Relaxed structures: InGaAlBAs4

In InGaAlBAs4, a fraction x of the As atoms was replaced by N. Every composition used one cell of 8 atoms with 4 of these sites, and the atoms and the lattice relaxed.

InGaAlBAs4 (I-4), relaxed in PBEsol:
{"group": "I-4", "cell": {"a": 5.555, "c": 11.013}, "sites": [["Al", "2b", 0, 0, 0.5], ["As", "8g", 0.2083, 0.7674, 0.8905], ["B", "2a", 0, 0, 0], ["Ga", "2d", 0, 0.5, 0.75], ["In", "2c", 0, 0.5, 0.25]]}

InGaAlBAs4 (I-4), relaxed in HISS:
{"group": "I-4", "cell": {"a": 5.537, "c": 10.997}, "sites": [["Al", "2b", 0, 0, 0.5], ["As", "8g", 0.2096, 0.7671, 0.89], ["B", "2a", 0, 0, 0], ["Ga", "2d", 0, 0.5, 0.75], ["In", "2c", 0, 0.5, 0.25]]}

InGaAlBAs3N (P1), relaxed in r2SCAN:
8
Lattice="-2.5839 2.6909 5.1254 2.7543 -2.6611 5.1962 2.5381 2.6153 -5.1104" pbc="T T T"
As 1.067 4.027 -1.077
As 1.241 1.079 1.17
Ga 2.907 -0.154 2.466
In -0.114 2.899 2.463
As 1.631 -1.423 4.092
Al 0.312 0.264 5.279
B 2.406 2.365 5.368
N 1.47 1.537 6.244

InGaAlBAs2N2 (P1), relaxed in HISS:
8
Lattice="-2.3371 3.2843 5.5889 1.9758 -2.2299 4.8605 2.3784 2.2635 -5.0498" pbc="T T T"
As 0.858 4.002 -1.116
Al 2.114 2.369 0.119
N 0.982 1.141 0.964
Ga 1.889 0.103 2.344
In 0.52 3.086 3.258
N 1.019 -0.825 4.11
B 1.826 -1.492 5.125
As 1.016 2.131 6.429

InGaAlBAsN3 (P1), relaxed in r2SCAN:
8
Lattice="-2.4247 2.2527 4.6259 2.2013 -2.3486 4.5621 2.5066 2.4303 -4.6732" pbc="T T T"
N 1.023 3.649 -1.012
Al 2.227 2.218 -0.172
B 0.193 0.189 -0.12
N 1.138 1.007 0.802
Ga 2.131 0.103 2.393
In 0.1 2.093 2.415
N 1.277 -1.228 3.611
As 1.157 1.356 5.548

InGaAlBN4 (I-4), relaxed in PBEsol:
{"group": "I-4", "cell": {"a": 4.366, "c": 8.713}, "sites": [["Al", "2b", 0, 0, 0.5], ["B", "2a", 0, 0, 0], ["Ga", "2d", 0, 0.5, 0.75], ["In", "2c", 0, 0.5, 0.25], ["N", "8g", 0.2031, 0.7629, 0.8986]]}

InGaAlBN4 (I-4), relaxed in HISS:
{"group": "I-4", "cell": {"a": 4.338, "c": 8.656}, "sites": [["Al", "2b", 0, 0, 0.5], ["B", "2a", 0, 0, 0], ["Ga", "2d", 0, 0.5, 0.75], ["In", "2c", 0, 0.5, 0.25], ["N", "8g", 0.2052, 0.7622, 0.8974]]}
